Relaxed structures: In2GaSbAs2

In In2GaSbAs2, one Ga atom in 4 was replaced by Al, Zn or Cd. All runs used one cell of 24 atoms, in which the atoms and the lattice relaxed.

Al substituting for Ga in In2GaSbAs2 (P3m1), 1 in 4, relaxed in PBE (GPAW):
{"group": "P3m1", "cell": {"a": 8.756, "c": 10.708}, "sites": [["Al", "1a", 0, 0, 0.2358], ["As", "1a", 0, 0, 0.0047], ["As", "1b", "1/3", "2/3", 0.6728], ["As", "3d", 0.0001, 0.5001, 0.0052], ["As", "3d", 0.3334, 0.1667, 0.6729], ["Ga", "3d", 0.0004, 0.5002, 0.2384], ["In", "1b", "1/3", "2/3", 0.9223], ["In", "1c", "2/3", "1/3", 0.5896], ["In", "3d", 0.1667, 0.3334, 0.5896], ["In", "3d", 0.3337, 0.1668, 0.9223], ["Sb", "1c", "2/3", "1/3", 0.3225], ["Sb", "3d", 0.1664, 0.3327, 0.3224]]}

Zn substituting for Ga in In2GaSbAs2 (P3m1), 1 in 4, relaxed in PBE (GPAW):
{"group": "P3m1", "cell": {"a": 8.718, "c": 10.753}, "sites": [["As", "1a", 0, 0, 0.0066], ["As", "1b", "1/3", "2/3", 0.6759], ["As", "3d", 0.3336, 0.1668, 0.6724], ["As", "3d", 0.5006, 0.0011, 0.0061], ["Ga", "3d", 0.0032, 0.5016, 0.2383], ["In", "1b", "1/3", "2/3", 0.9242], ["In", "1c", "2/3", "1/3", 0.5886], ["In", "3d", 0.1675, 0.335, 0.5886], ["In", "3d", 0.3306, 0.1653, 0.9208], ["Sb", "1c", "2/3", "1/3", 0.3223], ["Sb", "3d", 0.1641, 0.3283, 0.3234], ["Zn", "1a", 0, 0, 0.2335]]}

Cd substituting for Ga in In2GaSbAs2 (P3m1), 1 in 4, relaxed in PBE (GPAW):
{"group": "P3m1", "cell": {"a": 8.759, "c": 10.828}, "sites": [["As", "1a", 0, 0, 0.9924], ["As", "1b", "1/3", "2/3", 0.6811], ["As", "3d", 0.3356, 0.1678, 0.6707], ["As", "3d", 0.5007, 0.0015, 0.0061], ["Cd", "1a", 0, 0, 0.2325], ["Ga", "3d", 0.001, 0.5005, 0.237], ["In", "1b", "1/3", "2/3", 0.9274], ["In", "1c", "2/3", "1/3", 0.5857], ["In", "3d", 0.1685, 0.337, 0.5925], ["In", "3d", 0.3338, 0.1669, 0.9181], ["Sb", "1c", "2/3", "1/3", 0.3214], ["Sb", "3d", 0.1712, 0.3424, 0.3288]]}
